Relaxed structures: Cu3Au3Sn2

Biaxial strain was applied to Cu3Au3Sn2 in the (10-10) plane. Positive strain is tensile. The atoms and the rest of the lattice relaxed, so that the only stress is the imposed one.

Cu3Au3Sn2 (P-6m2), -0.8% biaxial strain in the (10-10) plane, relaxed in PBEsol (GPAW) (doubtful):
{"group": "Amm2", "cell": {"a": 4.208, "b": 5.971, "c": 10.589}, "sites": [["Au", "2a", 0, 0, 0.8213], ["Au", "4d", 0, 0.2393, 0.5886], ["Cu", "2b", 0.5, 0, 0.5029], ["Cu", "4e", 0.5, 0.2438, 0.2497], ["Sn", "2a", 0, 0, 0.3363], ["Sn", "2b", 0.5, 0, 0.9963]]}

Cu3Au3Sn2 (P-6m2), +0.8% biaxial strain in the (10-10) plane, relaxed in PBEsol (GPAW):
{"group": "Amm2", "cell": {"a": 4.276, "b": 6.067, "c": 10.265}, "sites": [["Au", "2a", 0, 0, 0.1726], ["Au", "4d", 0, 0.234, 0.413], ["Cu", "2b", 0.5, 0, 0.5044], ["Cu", "4e", 0.5, 0.2465, 0.249], ["Sn", "2a", 0, 0, 0.6695], ["Sn", "2b", 0.5, 0, 0.9963]]}

Cu3Au3Sn2 (P-6m2), +1.6% biaxial strain in the (10-10) plane, relaxed in PBEsol (GPAW):
{"group": "Amm2", "cell": {"a": 4.31, "b": 6.116, "c": 10.102}, "sites": [["Au", "2a", 0, 0, 0.17], ["Au", "4d", 0, 0.2318, 0.4139], ["Cu", "2b", 0.5, 0, 0.5068], ["Cu", "4e", 0.5, 0.2414, 0.2486], ["Sn", "2a", 0, 0, 0.6719], ["Sn", "2b", 0.5, 0, 0.993]]}

Cu3Au3Sn2 (P-6m2), +1.6% biaxial strain in the (10-10) plane, other dimensions held, relaxed in PBEsol (GPAW) (doubtful):
{"group": "Amm2", "cell": {"a": 4.31, "b": 6.116, "c": 10.426}, "sites": [["Au", "2a", 0, 0, 0.1734], ["Au", "4d", 0, 0.2339, 0.4124], ["Cu", "2b", 0.5, 0, 0.5018], ["Cu", "4e", 0.5, 0.2429, 0.2504], ["Sn", "2a", 0, 0, 0.6688], ["Sn", "2b", 0.5, 0, 0.9971]]}
